Relaxed structures: Cd5Zn2SSe6

Biaxial strain was applied to Cd5Zn2SSe6 in the (10-10) plane. Positive strain is tensile. Indices refer to the conventional cell of the ordered crystal (R3m). The atoms and the rest of the lattice relaxed, so that the only stress is the imposed one.

Cd5Zn2SSe6 (R3m), +1.5% biaxial strain in the (10-10) plane, relaxed in PBEsol:
{"group": "Cm", "cell": {"a": 7.119, "b": 4.237, "c": 24.551, "beta": 96.36}, "sites": [["Cd", "2a", 0.0007, 0, 0.0078], ["Cd", "2a", 0.0678, 0.5, 0.7077], ["Cd", "2a", 0.2838, 0, 0.8578], ["Cd", "2a", 0.3547, 0.5, 0.5696], ["Cd", "2a", 0.4274, 0, 0.2887], ["S", "2a", 0.3925, 0.5, 0.6732], ["Se", "2a", 0.0403, 0, 0.1163], ["Se", "2a", 0.1062, 0.5, 0.8161], ["Se", "2a", 0.1774, 0, 0.5281], ["Se", "2a", 0.25, 0.5, 0.2472], ["Se", "2a", 0.323, 0, 0.9659], ["Se", "2a", 0.4675, 0, 0.3972], ["Zn", "2a", 0.1429, 0, 0.4276], ["Zn", "2a", 0.2157, 0.5, 0.1467]]}

Cd5Zn2SSe6 (R3m), +3% biaxial strain in the (10-10) plane, relaxed in PBEsol:
{"group": "Cm", "cell": {"a": 7.011, "b": 4.3, "c": 24.942, "beta": 97.02}, "sites": [["Cd", "2a", 0.0668, 0.5, 0.7081], ["Cd", "2a", 0.2817, 0, 0.8582], ["Cd", "2a", 0.3536, 0.5, 0.5699], ["Cd", "2a", 0.4256, 0, 0.289], ["Cd", "2a", 0.4984, 0.5, 0.008], ["S", "2a", 0.3938, 0.5, 0.6728], ["Se", "2a", 0.0413, 0, 0.1159], ["Se", "2a", 0.1068, 0.5, 0.8158], ["Se", "2a", 0.179, 0, 0.5278], ["Se", "2a", 0.251, 0.5, 0.2469], ["Se", "2a", 0.3235, 0, 0.9656], ["Se", "2a", 0.469, 0, 0.3968], ["Zn", "2a", 0.1435, 0, 0.4281], ["Zn", "2a", 0.2158, 0.5, 0.1471]]}

Cd5Zn2SSe6 (R3m), +4.5% biaxial strain in the (10-10) plane, relaxed in PBEsol:
{"group": "Cm", "cell": {"a": 6.907, "b": 4.363, "c": 25.334, "beta": 97.7}, "sites": [["Cd", "2a", 0.0037, 0, 0.9918], ["Cd", "2a", 0.076, 0.5, 0.7108], ["Cd", "2a", 0.1474, 0, 0.4299], ["Cd", "2a", 0.2202, 0.5, 0.1416], ["Cd", "2a", 0.4341, 0, 0.2916], ["S", "2a", 0.105, 0, 0.3276], ["Se", "2a", 0.0297, 0.5, 0.6035], ["Se", "2a", 0.1761, 0.5, 0.0347], ["Se", "2a", 0.2479, 0, 0.7533], ["Se", "2a", 0.3193, 0.5, 0.4724], ["Se", "2a", 0.3925, 0, 0.1844], ["Se", "2a", 0.4579, 0.5, 0.8845], ["Zn", "2a", 0.2842, 0, 0.8525], ["Zn", "2a", 0.356, 0.5, 0.5715]]}

Cd5Zn2SSe6 (R3m), +4.5% biaxial strain in the (10-10) plane, other dimensions held, relaxed in PBEsol:
{"group": "Cm", "cell": {"a": 7.231, "b": 4.363, "c": 25.238, "beta": 95.48}, "sites": [["Cd", "2a", 0.0661, 0.5, 0.7078], ["Cd", "2a", 0.2822, 0, 0.8575], ["Cd", "2a", 0.3529, 0.5, 0.5695], ["Cd", "2a", 0.4255, 0, 0.2884], ["Cd", "2a", 0.4993, 0.5, 0.0071], ["S", "2a", 0.3923, 0.5, 0.673], ["Se", "2a", 0.0411, 0, 0.1157], ["Se", "2a", 0.1075, 0.5, 0.8163], ["Se", "2a", 0.1783, 0, 0.5287], ["Se", "2a", 0.2509, 0.5, 0.2474], ["Se", "2a", 0.3245, 0, 0.9658], ["Se", "2a", 0.4681, 0, 0.397], ["Zn", "2a", 0.1441, 0, 0.4285], ["Zn", "2a", 0.217, 0.5, 0.1473]]}
